Relaxed structures: WPt2Ni

The outermost plane of Ni on both faces of a (100) film of WPt2Ni was replaced by Mn, Co or Pd. The film has 20 atoms in its cell. They relaxed, at the in-plane lattice that an earlier step gave it.

A (100) film of WPt2Ni, about 10 Å thick ({110} on the underlying tetragonal axes), relaxed in PBEsol:
20
Lattice="3.7889 0 0 0 7.7389 0 0 0 20.5794" pbc="T T F"
Pt 0 2.095 6.488
Pt 0 5.644 6.488
Ni 1.894 0 6.608
W 1.894 3.869 6.641
W 0 0 8.223
Pt 1.894 1.932 8.404
Ni 0 3.869 8.445
Pt 1.894 5.807 8.404
Ni 1.894 0 10.29
Pt 0 1.899 10.29
W 1.894 3.869 10.29
Pt 0 5.84 10.29
Ni 0 3.869 12.134
Pt 1.894 1.932 12.176
Pt 1.894 5.807 12.176
W 0 0 12.356
W 1.894 3.869 13.938
Ni 1.894 0 13.971
Pt 0 2.095 14.091
Pt 0 5.644 14.091

A (100) film of WPt2Ni, about 10 Å thick ({110} on the underlying tetragonal axes), relaxed in r2SCAN:
20
Lattice="3.7889 0 0 0 7.7389 0 0 0 20.5794" pbc="T T F"
Pt 0 2.105 6.443
Pt 0 5.634 6.443
Ni 1.894 0 6.583
W 1.894 3.869 6.609
W 0 0 8.192
Pt 1.894 1.935 8.387
Ni 0 3.869 8.438
Pt 1.894 5.804 8.387
Ni 1.894 0 10.29
Pt 0 1.896 10.29
W 1.894 3.869 10.29
Pt 0 5.843 10.29
Ni 0 3.869 12.141
Pt 1.894 1.935 12.192
Pt 1.894 5.804 12.192
W 0 0 12.387
Ni 1.894 0 13.997
W 1.894 3.869 13.971
Pt 0 2.105 14.136
Pt 0 5.634 14.136

A (100) film of WPt2Ni, about 10 Å thick ({110} on the underlying tetragonal axes), with Mn for the outermost Ni, spin-polarized, relaxed in PBEsol:
20
Lattice="3.7889 0 0 0 7.7389 0 0 0 20.6025" pbc="T T F"
Mn 1.894 0 6.319
Pt 0 2.062 6.514
Pt 0 5.676 6.514
W 1.894 3.869 6.618
W 0 0 8.33
Pt 1.894 1.927 8.395
Ni 0 3.869 8.448
Pt 1.894 5.811 8.395
Ni 1.894 0 10.301
Pt 0 1.921 10.301
W 1.894 3.869 10.301
Pt 0 5.818 10.301
Pt 1.894 1.927 12.208
Ni 0 3.869 12.155
Pt 1.894 5.811 12.208
W 0 0 12.273
W 1.894 3.869 13.984
Pt 0 2.062 14.089
Pt 0 5.676 14.089
Mn 1.894 0 14.283

A (100) film of WPt2Ni, about 10 Å thick ({110} on the underlying tetragonal axes), with Mn for the outermost Ni, spin-polarized, relaxed in r2SCAN:
20
Lattice="3.7889 0 0 0 7.7389 0 0 0 20.6025" pbc="T T F"
Mn 1.894 0 6.113
Pt 0 2.058 6.473
Pt 0 5.681 6.473
W 1.894 3.869 6.57
W 0 0 8.342
Pt 1.894 1.924 8.368
Ni 0 3.869 8.435
Pt 1.894 5.814 8.368
Ni 1.894 0 10.301
Pt 0 1.924 10.301
W 1.894 3.869 10.301
Pt 0 5.815 10.301
Pt 1.894 1.924 12.234
Ni 0 3.869 12.168
Pt 1.894 5.814 12.234
W 0 0 12.261
W 1.894 3.869 14.032
Pt 0 2.058 14.13
Pt 0 5.681 14.13
Mn 1.894 0 14.489

A (100) film of WPt2Ni, about 10 Å thick ({110} on the underlying tetragonal axes), with Co for the outermost Ni, spin-polarized, relaxed in PBEsol:
20
Lattice="3.7889 0 0 0 7.7389 0 0 0 20.6025" pbc="T T F"
Pt 0 2.09 6.504
Pt 0 5.649 6.504
Co 1.894 0 6.635
W 1.894 3.869 6.629
W 0 0 8.218
Pt 1.894 1.946 8.409
Pt 1.894 5.793 8.409
Ni 0 3.869 8.454
Ni 1.894 0 10.301
Pt 0 1.907 10.301
W 1.894 3.869 10.301
Pt 0 5.832 10.301
Ni 0 3.869 12.148
Pt 1.894 1.946 12.194
Pt 1.894 5.793 12.194
W 0 0 12.384
Co 1.894 0 13.968
W 1.894 3.869 13.974
Pt 0 2.09 14.098
Pt 0 5.649 14.098

A (100) film of WPt2Ni, about 10 Å thick ({110} on the underlying tetragonal axes), with Co for the outermost Ni, spin-polarized, relaxed in r2SCAN (doubtful):
20
Lattice="3.7889 0 0 0 7.7389 0 0 0 20.6025" pbc="T T F"
Co 1.894 0 6.406
Pt 0 2.06 6.468
Pt 0 5.679 6.468
W 1.894 3.869 6.606
W 0 0 8.279
Pt 1.894 1.93 8.382
Ni 0 3.869 8.434
Pt 1.894 5.809 8.382
Ni 1.894 0 10.301
Pt 0 1.917 10.301
W 1.894 3.869 10.301
Pt 0 5.822 10.301
Pt 1.894 1.93 12.22
Ni 0 3.869 12.168
Pt 1.894 5.809 12.22
W 0 0 12.324
W 1.894 3.869 13.997
Pt 0 2.06 14.134
Pt 0 5.679 14.134
Co 1.894 0 14.196

A (100) film of WPt2Ni, about 10 Å thick ({110} on the underlying tetragonal axes), with Pd for the outermost Ni, relaxed in PBEsol:
20
Lattice="3.7889 0 0 0 7.7389 0 0 0 20.6025" pbc="T T F"
Pd 1.894 0 6.39
Pt 0 2.125 6.495
Pt 0 5.614 6.495
W 1.894 3.869 6.664
W 0 0 8.25
Pt 1.894 1.931 8.419
Pt 1.894 5.808 8.419
Ni 0 3.869 8.49
Ni 1.894 0 10.301
Pt 0 1.881 10.301
W 1.894 3.869 10.301
Pt 0 5.857 10.301
Ni 0 3.869 12.112
Pt 1.894 1.931 12.184
Pt 1.894 5.808 12.184
W 0 0 12.352
W 1.894 3.869 13.938
Pt 0 2.125 14.108
Pt 0 5.614 14.108
Pd 1.894 0 14.212

A (100) film of WPt2Ni, about 10 Å thick ({110} on the underlying tetragonal axes), with Pd for the outermost Ni, relaxed in r2SCAN:
20
Lattice="3.7889 0 0 0 7.7389 0 0 0 20.6025" pbc="T T F"
Pd 1.894 0 6.341
Pt 0 2.137 6.449
Pt 0 5.602 6.449
W 1.894 3.869 6.635
W 0 0 8.226
Pt 1.894 1.931 8.401
Pt 1.894 5.808 8.401
Ni 0 3.869 8.492
Ni 1.894 0 10.301
Pt 0 1.875 10.301
W 1.894 3.869 10.301
Pt 0 5.864 10.301
Ni 0 3.869 12.11
Pt 1.894 1.931 12.201
Pt 1.894 5.808 12.201
W 0 0 12.377
W 1.894 3.869 13.967
Pt 0 2.137 14.153
Pt 0 5.602 14.153
Pd 1.894 0 14.262
